Tetragonal HfZrMoIr from first principles

This crystal was modelled from HfZrMoRh (P4mm) by replacing Rh by Ir.

How was it computed?
The geometry is from r2SCAN (our DFT code, 500 eV cutoff) under symmetry constraints. Single-point runs followed with RPA@r2SCAN (VASP). Values from the hybrid HSE06 (our DFT code) and PBEsol (our DFT code) follow a separate relaxation.

Computing times, on virtual CPUs of a shared AMD EPYC server
Method | k-points | One run
r2SCAN (our DFT code) | 11×11×6 | 51 s on 1 CPU
r2SCAN (VASP) | 11×11×6 | not given
PBEsol (our DFT code) | 11×11×6 | 33 s on 1 CPU
SCAN (VASP) | 11×11×6 | not given
MS-B86bl (VASP) | 11×11×6 | not given
N12-SX (VASP) | 10×10×6 | not given
HSE06 (our DFT code) | 9×9×5 | 63 s on 4 CPUs
RPA@r2SCAN (VASP) | n/a | not given
One run is the wall time to compute the 4-atom cell from scratch, at fixed geometry with those k-points, plus any analysis of its bands, orbitals and charges, which differs between methods. N12-SX (VASP) takes its exact exchange from every second k-point along each axis. The RPA's time for a cell covers about twenty starts of its program, on the primitive cell and several k-meshes, which count as one run.

The RPA's numerical error is about 5 meV per atom in a crystal with a clear gap and 15 in one without, or at times three times that, so it doesn't resolve smaller differences. The Fermi velocity is from interpolated bands, which at times puts it 10 to 20% too low. HSE06 tends to make a metal's bands too wide and its moments too large, so a GGA is often nearer to measurement. The density of states is a broadened average over interpolated bands, and can be 20% or more from the value at the Fermi level itself.

Where are the atoms?
The crystal is tetragonal, P4mm (No. 99), with a = 3.295 Å, c = 6.598 Å. Its sites are Zr 1a (0, 0, 0.499); Mo 1b (1/2, 1/2, 0.248); Ir 1b (1/2, 1/2, 0.753); Hf 1a (0, 0, 0.000).

What does the calculation predict?
Property | r2SCAN | HSE06 | PBEsol | RPA@r2SCAN
Formation energy (eV/atom) | −0.545 | −0.556 | −0.495 | −0.530
Volume per atom (Å³) | 17.91 | 17.78 | 17.49 | n/a
Density of states at E_F (states/eV per atom) | 0.79 | 0.64 | 0.84 | n/a
Highest phonon at Γ (cm⁻¹) | 218 | 223 | 218 | n/a
Mean Fermi velocity (10⁵ m/s) | 3.4 | 4.2 | 3.3 | n/a

It has no band gap in r2SCAN. It has none in N12-SX or HSE06 either. The hybrid N12-SX in the program VASP disagrees on the mean Fermi velocity, giving 5.7 × 10⁵ m/s.

What is known of its stability?
At 0 K, r2SCAN finds no imaginary vibration at the zone centre, though PBEsol finds almost no stiffness against one strain.